TaMo3Se8 (Imm2)

The starting structure is that of MoSe2 (P6_3/mmc), with 1/4 of the Mo replaced by Ta in one ordered arrangement.

Structure relaxed by PBE+D3(BJ) in the program VASP.

Computing times, on virtual CPUs of a shared server
Method | k-points | One run
PBE+D3(BJ) (VASP) | 9×9×9 | 2.4 min on 8 CPUs
r2SCAN+rVV10 (VASP) | 9×9×9 | 7.4 min on 16 CPUs
One run is the wall time to compute the 12-atom cell from scratch, at fixed geometry with those k-points, plus any analysis of its bands, orbitals and charges, which differs between methods.

The density of states is a broadened average over interpolated bands, and can be 20% or more from the value at the Fermi level itself. The orbitals' densities at the program's own Fermi level add up to more than the PBE+D3(BJ) density of states. Two such values in three are over 10% too low, and some by half.

The crystal is orthorhombic (Imm2). Its primitive cell in fractional coordinates:
a, b, c = 3.318, 5.751, 13.033 Å; α, β, γ = 77.25°, 97.31°, 90°
Se 0.3158 0.0175 0.6317
Se 0.0665 0.6039 0.133
Se 0.1842 0.1489 0.3684
Se 0.9335 0.7369 0.867
Se 0.8158 0.5173 0.6316
Se 0.5674 0.0961 0.1348
Se 0.6842 0.6492 0.3683
Se 0.4326 0.2308 0.8652
Mo 0.25 0.4165 0.5
Mo 0.75 0.9165 0.5
Mo 0.5 0.8339 0
Ta 0 0.3324 0

Method | Formation energy (eV/atom) | Volume per atom (Å³) | Density of states within 0.4 eV of E_F (states/eV per atom)
PBE+D3(BJ) | −0.703 | 20.04 | 0.27

It has no band gap in PBE+D3(BJ), and the states at the Fermi level are mainly Mo d, Se p and Ta d.